Relaxed structures: Sn2GeSi

Biaxial strain was applied to Sn2GeSi in the (001) plane. Positive strain is tensile. Indices refer to the conventional cell of the ordered crystal (Pmm2). On the tetragonal axes of the simpler crystal in which Ge and Sn aren't told apart, (001) is of the type {001}. The atoms and the rest of the lattice relaxed, so that the only stress is the imposed one.

Sn2GeSi (Pmm2), -0.75% biaxial strain in the (001) plane, relaxed in PBEsol (GPAW):
{"group": "Pmm2", "cell": {"a": 4.198, "b": 4.254, "c": 6.127}, "sites": [["Ge", "1d", 0.5, 0.5, 0.5206], ["Si", "1b", 0, 0.5, 0.7347], ["Sn", "1a", 0, 0, 0.9762], ["Sn", "1c", 0.5, 0, 0.2685]]}

Sn2GeSi (Pmm2), +0.75% biaxial strain in the (001) plane, relaxed in PBEsol (GPAW):
{"group": "Pmm2", "cell": {"a": 4.262, "b": 4.318, "c": 6.044}, "sites": [["Ge", "1d", 0.5, 0.5, 0.5205], ["Si", "1b", 0, 0.5, 0.7348], ["Sn", "1a", 0, 0, 0.9761], ["Sn", "1c", 0.5, 0, 0.2686]]}

Sn2GeSi (Pmm2), +1.5% biaxial strain in the (001) plane, relaxed in PBEsol (GPAW):
{"group": "Pmm2", "cell": {"a": 4.293, "b": 4.35, "c": 6.002}, "sites": [["Ge", "1d", 0.5, 0.5, 0.5205], ["Si", "1b", 0, 0.5, 0.7348], ["Sn", "1a", 0, 0, 0.976], ["Sn", "1c", 0.5, 0, 0.2686]]}

Sn2GeSi (Pmm2), +1.5% biaxial strain in the (001) plane, other dimensions held, relaxed in PBEsol (GPAW):
{"group": "Pmm2", "cell": {"a": 4.293, "b": 4.35, "c": 6.086}, "sites": [["Ge", "1d", 0.5, 0.5, 0.5203], ["Si", "1b", 0, 0.5, 0.735], ["Sn", "1a", 0, 0, 0.9763], ["Sn", "1c", 0.5, 0, 0.2684]]}
